Cubic CoTi2O4 from first principles

The starting structure is that of MgTi2O4 (P41212), with Mg replaced by Co.

VASP relaxed the atoms and the lattice in PBE+U, with PBE PAW potentials (O, Ti_pv, Co), a 520 eV cutoff, Gaussian smearing of 0.05 eV, U = 3.32 eV on Co d and 4×4×3 k-points along the computed cell's own vectors. r2SCAN was run once at that geometry, with no U, from the same starting spins. The spins are collinear and spin–orbit coupling is left out, so no moment has an orbital part. An atom's moment is the part within a sphere round it, so the atoms' moments needn't add up to the cell's. In a test, such moments on V to Ni lay typically 0.2 to 0.4 μB from measured ordered moments. In a test, a search of spin orders like the one below ended with antiparallel spins for three in four known antiferromagnets, and with parallel ones for seven in eight ferromagnets.

Computing times, on virtual CPUs of a shared Intel Xeon server
Method | k-points | Work | Runs | Total CPU time
PBE+U (VASP) | 4×4×3 | 1 cell of 28 atoms, relaxed | 5 | 5 h
r2SCAN (VASP) | 4×4×3 | 1 cell of 28 atoms, fixed geometry | 1 | 5.2 h
A total includes any relaxation, mostly from another method's geometry, and further runs for band edges, spin states, other properties or references, whose cells and meshes can differ.

In a metal, r2SCAN tends to overstate moments. The PBE+U formation energy is against the pure elements, each relaxed by the same method but with no U on Co. It includes the fitted corrections of Wang et al. (2021) that the Materials Project uses: −0.687 eV for each O and −1.638 eV for each Co. In a test on known compounds, such values lay typically 0.05 eV per atom from measured enthalpies, and over 0.18 in one case of ten. It doesn't show whether the crystal is stable against other compounds.

The crystal is cubic, Fd-3m (No. 227, origin choice 1), with a = 8.525 Å. These and the sites are of the conventional cell, and the computed one has 28 atoms.

Element | Site | Position | Spin moment in PBE+U (μB) | Spin moment in r2SCAN (μB)
O | 32e | 0.1162, 0.1162, 0.3838 | 0.02 | 0.04
Ti | 16d | 0.1250, 0.1250, 0.6250 | −0.61 | −0.77
Co | 8a | 0, 0, 0 | 2.54 | 2.46

Property | Method and value
Net spin moment of the 28-atom cell | PBE+U gives 5.29 μB, r2SCAN gives 4.01 μB
Formation energy | PBE+U gives −2.750 eV/atom
Volume | PBE+U gives 11.06 Å³ per atom

In PBE+U the state given has antiparallel spins that don't cancel, and no gap or one of under 0.1 eV. Its spins started with sizes of 0.6 μB on Ti and 4 μB on Co. The crystal was first relaxed from a start with parallel spins, and two other patterns of signs were then tried at that geometry. The first state is the one given. The nearest other had antiparallel spins that cancel, and lay 38 meV per atom of Co or Ti above it. An order that wasn't tried may lie lower. The relaxation kept the symmetry of the atoms and their starting spins. Any distortions of under 0.02 Å were then averaged out. The crystal started in the space group P41212 and ended in Fd-3m. r2SCAN reached another spin state than PBE+U did.